Magnetic moments of PrFe3Ni7 (R-3c)

The starting structure is that of LuAu3Al7 (R-3c), with Lu replaced by Pr, Au replaced by Fe, and Al replaced by Ni.

VASP relaxed the atoms and the lattice in PBE, with PBE PAW potentials (Fe_pv, Ni_pv, Pr_3), a 520 eV cutoff, Gaussian smearing of 0.1 eV and 5×5×5 k-points along the computed cell's own vectors. The spins are collinear and spin–orbit coupling is left out, so no moment has an orbital part. An atom's moment is the part within a sphere round it, so the atoms' moments needn't add up to the cell's. In a test, such moments on V to Ni lay typically 0.2 to 0.4 μB from measured ordered moments.

Computing times, on virtual CPUs of a shared server
Method | k-points | Work | Runs | Total CPU time
PBE (VASP) | 5×5×5 | 1 cell of 22 atoms, relaxed | 2 | 2.6 h
A total includes any relaxation, mostly from another method's geometry, and further runs for band edges, spin states, other properties or references, whose cells and meshes can differ.

A machine-learned potential finds that the relaxed structure, once disturbed, distorts and gains about 100 meV per atom or more. The 4f electrons of Pr are frozen in the core, as in Pr³⁺, so no computed moment includes theirs. By Hund's rules the free ion has 3.2 μB, from spin and orbit together, and a crystal's field can lower that. The PBE formation energy is against the pure elements, each relaxed by the same method, and has no fitted corrections. In a test on known compounds, such values lay typically 0.05 eV per atom from measured enthalpies, and over 0.18 in one case of ten.

Net spin moment of the 22-atom cell, without the 4f electrons of Pr: PBE gives 23.86 μB
Formation energy: PBE gives 0.157 eV/atom
Volume: PBE gives 13.65 Å³ per atom

In PBE the state given has parallel spins, and no gap or one of under 0.1 eV. Its spins started with sizes of 3 μB on Fe and 1.5 μB on Ni. The crystal was relaxed from a start with parallel spins. No other order was tried, so the true one is left open. The relaxation kept the symmetry of the atoms and their starting spins. Any distortions of under 0.02 Å were then averaged out.

As the formation energy is positive, the crystal is unstable against its elements in this method.

The crystal is trigonal, R-3c (No. 167, hexagonal axes), with a = 7.259 Å, c = 19.739 Å. These and the sites are of the conventional cell, and the computed one has 22 atoms.

Element | Site | Position | Spin moment in PBE, without the 4f electrons of Pr (μB)
Fe | 18e | 0, 0.6804, 1/4 | 2.71
Ni | 36f | 0.1957, 0.2037, 0.1380 | 0.62
Ni | 6a | 0, 0, 1/4 | 0.65
Pr | 6b | 0, 0, 0 | −0.16